Relaxed structures: Y2Sc3InN6

In Y2Sc3InN6, one N atom in 18 (site 2 of 6) was replaced by C, O or P. All runs used one cell of 36 atoms, in which the atoms and the lattice relaxed.

Y2Sc3InN6 (P3m1), relaxed in B1WC (VASP):
{"group": "P3m1", "cell": {"a": 3.278, "c": 15.919}, "sites": [["In", "1a", 0, 0, 0.5091], ["N", "1a", 0, 0, 0.2499], ["N", "1a", 0, 0, 0.7511], ["N", "1b", "1/3", "2/3", 0.4262], ["N", "1b", "1/3", "2/3", 0.9107], ["N", "1c", "2/3", "1/3", 0.0704], ["N", "1c", "2/3", "1/3", 0.5944], ["Sc", "1a", 0, 0, 0.9895], ["Sc", "1b", "1/3", "2/3", 0.6702], ["Sc", "1c", "2/3", "1/3", 0.8301], ["Y", "1b", "1/3", "2/3", 0.1591], ["Y", "1c", "2/3", "1/3", 0.3393]]}

Y2Sc3InN6 (P3m1), relaxed in HSE06 (VASP):
{"group": "P3m1", "cell": {"a": 3.298, "c": 16.019}, "sites": [["In", "1a", 0, 0, 0.4911], ["N", "1a", 0, 0, 0.249], ["N", "1a", 0, 0, 0.7501], ["N", "1b", "1/3", "2/3", 0.0892], ["N", "1b", "1/3", "2/3", 0.5741], ["N", "1c", "2/3", "1/3", 0.4061], ["N", "1c", "2/3", "1/3", 0.9292], ["Sc", "1a", 0, 0, 0.0101], ["Sc", "1b", "1/3", "2/3", 0.3299], ["Sc", "1c", "2/3", "1/3", 0.1698], ["Y", "1b", "1/3", "2/3", 0.8406], ["Y", "1c", "2/3", "1/3", 0.6608]]}

C substituting for N (site 2 of 6) in Y2Sc3InN6 (P3m1), 1 in 18, relaxed in r2SCAN (VASP):
{"group": "P31m", "cell": {"a": 5.753, "c": 16.081}, "sites": [["C", "1a", 0, 0, 0.752], ["In", "1a", 0, 0, 0.5091], ["In", "2b", "1/3", "2/3", 0.5084], ["N", "1a", 0, 0, 0.2497], ["N", "2b", "1/3", "2/3", 0.2497], ["N", "2b", "1/3", "2/3", 0.7512], ["N", "3c", 0, 0.3333, 0.4254], ["N", "3c", 0, 0.3345, 0.9123], ["N", "3c", 0, 0.6667, 0.5929], ["N", "3c", 0, 0.6667, 0.071], ["Sc", "1a", 0, 0, 0.9894], ["Sc", "2b", "1/3", "2/3", 0.9902], ["Sc", "3c", 0, 0.336, 0.67], ["Sc", "3c", 0, 0.6631, 0.8306], ["Y", "3c", 0, 0.3333, 0.1592], ["Y", "3c", 0, 0.6667, 0.3389]]}

C substituting for N (site 2 of 6) in Y2Sc3InN6 (P3m1), 1 in 18, relaxed in PBEsol (VASP):
{"group": "P31m", "cell": {"a": 5.712, "c": 15.943}, "sites": [["C", "1a", 0, 0, 0.7526], ["In", "1a", 0, 0, 0.5092], ["In", "2b", "1/3", "2/3", 0.5084], ["N", "1a", 0, 0, 0.2495], ["N", "2b", "1/3", "2/3", 0.2496], ["N", "2b", "1/3", "2/3", 0.7515], ["N", "3c", 0, 0.3332, 0.4251], ["N", "3c", 0, 0.3348, 0.9123], ["N", "3c", 0, 0.6668, 0.0706], ["N", "3c", 0, 0.6668, 0.594], ["Sc", "1a", 0, 0, 0.989], ["Sc", "2b", "1/3", "2/3", 0.9899], ["Sc", "3c", 0, 0.3362, 0.6702], ["Sc", "3c", 0, 0.6628, 0.8307], ["Y", "3c", 0, 0.3333, 0.1587], ["Y", "3c", 0, 0.6667, 0.3387]]}

O substituting for N (site 2 of 6) in Y2Sc3InN6 (P3m1), 1 in 18, relaxed in r2SCAN (VASP):
{"group": "P31m", "cell": {"a": 5.728, "c": 16.072}, "sites": [["In", "1a", 0, 0, 0.4913], ["In", "2b", "1/3", "2/3", 0.4924], ["N", "1a", 0, 0, 0.7497], ["N", "2b", "1/3", "2/3", 0.2499], ["N", "2b", "1/3", "2/3", 0.7496], ["N", "3c", 0, 0.3329, 0.4037], ["N", "3c", 0, 0.3337, 0.931], ["N", "3c", 0, 0.6668, 0.5723], ["N", "3c", 0, 0.667, 0.0922], ["O", "1a", 0, 0, 0.2497], ["Sc", "1a", 0, 0, 0.0097], ["Sc", "2b", "1/3", "2/3", 0.0084], ["Sc", "3c", 0, 0.3406, 0.1668], ["Sc", "3c", 0, 0.6573, 0.3303], ["Y", "3c", 0, 0.3332, 0.6623], ["Y", "3c", 0, 0.6668, 0.8411]]}

O substituting for N (site 2 of 6) in Y2Sc3InN6 (P3m1), 1 in 18, relaxed in PBEsol (VASP):
{"group": "P31m", "cell": {"a": 5.689, "c": 15.941}, "sites": [["In", "1a", 0, 0, 0.5087], ["In", "2b", "1/3", "2/3", 0.5078], ["N", "1a", 0, 0, 0.2501], ["N", "2b", "1/3", "2/3", 0.2502], ["N", "2b", "1/3", "2/3", 0.7504], ["N", "3c", 0, 0.333, 0.9078], ["N", "3c", 0, 0.3332, 0.4273], ["N", "3c", 0, 0.6663, 0.0687], ["N", "3c", 0, 0.6672, 0.5972], ["O", "1a", 0, 0, 0.7507], ["Sc", "1a", 0, 0, 0.9902], ["Sc", "2b", "1/3", "2/3", 0.9913], ["Sc", "3c", 0, 0.3426, 0.67], ["Sc", "3c", 0, 0.6598, 0.8332], ["Y", "3c", 0, 0.3332, 0.1586], ["Y", "3c", 0, 0.6667, 0.3376]]}

O substituting for N (site 2 of 6) in Y2Sc3InN6 (P3m1), 1 in 18, relaxed in HSE06 (VASP):
{"group": "P31m", "cell": {"a": 5.705, "c": 16.022}, "sites": [["In", "1a", 0, 0, 0.4917], ["In", "2b", "1/3", "2/3", 0.4927], ["N", "1a", 0, 0, 0.7496], ["N", "2b", "1/3", "2/3", 0.2499], ["N", "2b", "1/3", "2/3", 0.7495], ["N", "3c", 0, 0.3328, 0.4039], ["N", "3c", 0, 0.3337, 0.9308], ["N", "3c", 0, 0.6667, 0.5724], ["N", "3c", 0, 0.6671, 0.0923], ["O", "1a", 0, 0, 0.2498], ["Sc", "1a", 0, 0, 0.0093], ["Sc", "2b", "1/3", "2/3", 0.0079], ["Sc", "3c", 0, 0.341, 0.1667], ["Sc", "3c", 0, 0.6572, 0.3307], ["Y", "3c", 0, 0.3332, 0.6624], ["Y", "3c", 0, 0.6668, 0.8408]]}

P substituting for N (site 2 of 6) in Y2Sc3InN6 (P3m1), 1 in 18, relaxed in r2SCAN (VASP):
{"group": "P31m", "cell": {"a": 5.802, "c": 16.212}, "sites": [["In", "1a", 0, 0, 0.4917], ["In", "2b", "1/3", "2/3", 0.4963], ["N", "1a", 0, 0, 0.7501], ["N", "2b", "1/3", "2/3", 0.249], ["N", "2b", "1/3", "2/3", 0.75], ["N", "3c", 0, 0.3334, 0.9267], ["N", "3c", 0, 0.3339, 0.4108], ["N", "3c", 0, 0.6633, 0.0839], ["N", "3c", 0, 0.6672, 0.5764], ["P", "1a", 0, 0, 0.2482], ["Sc", "1a", 0, 0, 0.0093], ["Sc", "2b", "1/3", "2/3", 0.0056], ["Sc", "3c", 0, 0.36, 0.1646], ["Sc", "3c", 0, 0.6433, 0.3354], ["Y", "3c", 0, 0.3328, 0.6622], ["Y", "3c", 0, 0.6671, 0.8397]]}

P substituting for N (site 2 of 6) in Y2Sc3InN6 (P3m1), 1 in 18, relaxed in PBEsol (VASP):
{"group": "P31m", "cell": {"a": 5.762, "c": 16.068}, "sites": [["In", "1a", 0, 0, 0.5083], ["In", "2b", "1/3", "2/3", 0.5037], ["N", "1a", 0, 0, 0.2498], ["N", "2b", "1/3", "2/3", 0.25], ["N", "2b", "1/3", "2/3", 0.7512], ["N", "3c", 0, 0.3328, 0.4233], ["N", "3c", 0, 0.3365, 0.9161], ["N", "3c", 0, 0.6666, 0.0731], ["N", "3c", 0, 0.6671, 0.5903], ["P", "1a", 0, 0, 0.7523], ["Sc", "1a", 0, 0, 0.9905], ["Sc", "2b", "1/3", "2/3", 0.994], ["Sc", "3c", 0, 0.3567, 0.6647], ["Sc", "3c", 0, 0.6395, 0.8355], ["Y", "3c", 0, 0.3329, 0.1599], ["Y", "3c", 0, 0.6672, 0.3376]]}

P substituting for N (site 2 of 6) in Y2Sc3InN6 (P3m1), 1 in 18, relaxed in B1WC (VASP):
{"group": "P31m", "cell": {"a": 5.744, "c": 16.058}, "sites": [["In", "1a", 0, 0, 0.5082], ["In", "2b", "1/3", "2/3", 0.5036], ["N", "1a", 0, 0, 0.25], ["N", "2b", "1/3", "2/3", 0.2502], ["N", "2b", "1/3", "2/3", 0.751], ["N", "3c", 0, 0.3328, 0.4237], ["N", "3c", 0, 0.3365, 0.9161], ["N", "3c", 0, 0.6666, 0.0733], ["N", "3c", 0, 0.6666, 0.5894], ["P", "1a", 0, 0, 0.7519], ["Sc", "1a", 0, 0, 0.9906], ["Sc", "2b", "1/3", "2/3", 0.9942], ["Sc", "3c", 0, 0.3566, 0.6644], ["Sc", "3c", 0, 0.6395, 0.8353], ["Y", "3c", 0, 0.3329, 0.1602], ["Y", "3c", 0, 0.6672, 0.3379]]}

P substituting for N (site 2 of 6) in Y2Sc3InN6 (P3m1), 1 in 18, relaxed in HSE06 (VASP):
{"group": "P31m", "cell": {"a": 5.78, "c": 16.162}, "sites": [["In", "1a", 0, 0, 0.5083], ["In", "2b", "1/3", "2/3", 0.5035], ["N", "1a", 0, 0, 0.2499], ["N", "2b", "1/3", "2/3", 0.2501], ["N", "2b", "1/3", "2/3", 0.7508], ["N", "3c", 0, 0.3328, 0.4234], ["N", "3c", 0, 0.3369, 0.9161], ["N", "3c", 0, 0.6658, 0.5888], ["N", "3c", 0, 0.6666, 0.0736], ["P", "1a", 0, 0, 0.7516], ["Sc", "1a", 0, 0, 0.991], ["Sc", "2b", "1/3", "2/3", 0.9947], ["Sc", "3c", 0, 0.3572, 0.6645], ["Sc", "3c", 0, 0.6398, 0.8355], ["Y", "3c", 0, 0.3329, 0.1607], ["Y", "3c", 0, 0.6672, 0.3379]]}
